Computed properties of LaMn2AlGaC (P4mm)

LaMn2AlGaC was derived from LaMn2Al2C (P4/mmm) by replacing 50% of the Al by Ga in an ordered pattern.

How was it computed?
We optimised the atoms and lattice with plane-wave PBEsol in our DFT code, keeping the symmetry. For comparison we relaxed it with the hybrid HSE06 (our DFT code), the machine-learned potential SevenNet-0 and r2SCAN (our DFT code).

Computing times, on virtual CPUs of a shared AMD EPYC server
Method | k-points | One run
PBEsol (our DFT code) | 10×10×7 | 75 s on 1 CPU
r2SCAN (our DFT code) | 10×10×7 | 80 s on 1 CPU
MS-PBEl (VASP) | 10×10×7 | not given
HSE06 (our DFT code) | 8×8×6 | 81 s on 8 CPUs
SevenNet-0 | n/a | under 1 s on 1 CPU
PBEsol+DMFT (w2dynamics) | 10×10×8 | not given
One run is the wall time to compute the 6-atom cell from scratch, at fixed geometry with those k-points, plus any analysis of its bands, orbitals and charges, which differs between methods. DMFT's k-points and times are for primitive cells, which can have fewer atoms, and one run covers its bands and all the iterations of its loop.

The formation energy's elemental references include diamond-cubic C and antiferromagnetic fcc Mn. HSE06 tends to make a metal's bands too wide and its moments too large, so a GGA is often nearer to measurement. The density of states is a broadened average over interpolated bands, and can be 20% or more from the value at the Fermi level itself. The spins were started parallel, and another order may lie lower.

Where are the atoms?
The crystal is tetragonal, P4mm (No. 99), with a = 3.917 Å, c = 5.697 Å. Its sites are C 1a (0, 0, 0.501); Ga 1b (1/2, 1/2, 0.236); Al 1b (1/2, 1/2, 0.759); Mn 2c (0, 1/2, 0.500); La 1a (0, 0, 0.005).

What is known of its stability?
At 0 K, PBEsol finds no imaginary vibration at the zone centre.

What does the calculation predict?
Property | Method and value
Formation energy (eV/atom) | PBEsol gives −0.362, SevenNet-0 gives −0.381
Spin moment per atom (μB) | PBEsol gives 0.25, HSE06 gives 1.01, r2SCAN gives 0.88
Volume per atom (Å³) | PBEsol gives 14.57, SevenNet-0 gives 15.13
Bulk modulus (GPa) | PBEsol gives 143, SevenNet-0 gives 125
Density of states at E_F (states/eV per atom) | PBEsol gives 0.52, HSE06 gives 0.35, r2SCAN gives 0.38
Shear modulus (GPa) | PBEsol gives 103, SevenNet-0 gives 49

It has no band gap in PBEsol, and the states at the Fermi level are mainly Mn d. It has none in HSE06 either. r2SCAN-L in the program VASP has no result, as it failed a test of convergence. Dynamical mean-field theory (PBEsol+DMFT in w2dynamics; U = 6 eV and J = 0.76 eV on Mn d; no 4f states) describes the paramagnet at 600 K. Such results depend on U and J. The paramagnet is a metal whose quasiparticles are damped, so its mass enhancement is rough. It has a mass enhancement of 2.1 and unscreened d moments of up to 0.9 μB.